LiPbGe (P63/mmc)

The starting structure is that of LiGaGe (P6_3mc), with Ga replaced by Pb.

Method
PBEsol: plane-wave DFT, gave the structure
MACE-MPA-0: machine-learned potential, relaxed for itself
r2SCAN: meta-GGA DFT, relaxed for itself

Computing times, on virtual CPUs of a shared Intel Xeon (Granite Rapids) server
Method | k-points | One run
PBEsol | 9×9×6 | 42 s on 1 CPU
r2SCAN | 9×9×6 | 24 s on 1 CPU
MACE-MPA-0 | n/a | under 1 s on 1 CPU
One run is the wall time to compute the 6-atom cell from scratch, at fixed geometry with those k-points, plus any analysis of its bands, orbitals and charges, which differs between methods.

A machine-learned potential finds that this structure, once disturbed, distorts and gains at least 78 meV per atom. The density of states is a broadened average over interpolated bands, and can be 20% or more from the value at the Fermi level itself.

Structure
The crystal is hexagonal (P63/mmc). Its primitive cell in fractional coordinates:
a, b, c = 5.01, 5.01, 6.082 Å; α, β, γ = 90°, 90°, 120°
Li 0 0 0.75
Li 0 0 0.25
Ge 0.3333 0.6667 0.5
Ge 0.6667 0.3333 0
Pb 0.6667 0.3333 0.5
Pb 0.3333 0.6667 0

Properties
Method | Formation energy (eV/atom) | Volume per atom (Å³) | Density of states at E_F (states/eV per atom) | Highest phonon at Γ (cm⁻¹)
PBEsol | −0.055 | 22.03 | 0.41 | 291
MACE-MPA-0 | −0.037 | 23.08 | n/a | 247
r2SCAN | −0.023 | 22.48 | 0.37 | 286

It has no band gap in PBEsol, and the states at the Fermi level are mainly Ge p and Pb p. With 11×11×8 k-points in place of 9×9×6, PBEsol gives a density of states at E_F of 0.36 states/eV per atom.

Stability
At 0 K, PBEsol finds it unstable against strain, though r2SCAN finds no imaginary vibration at the zone centre.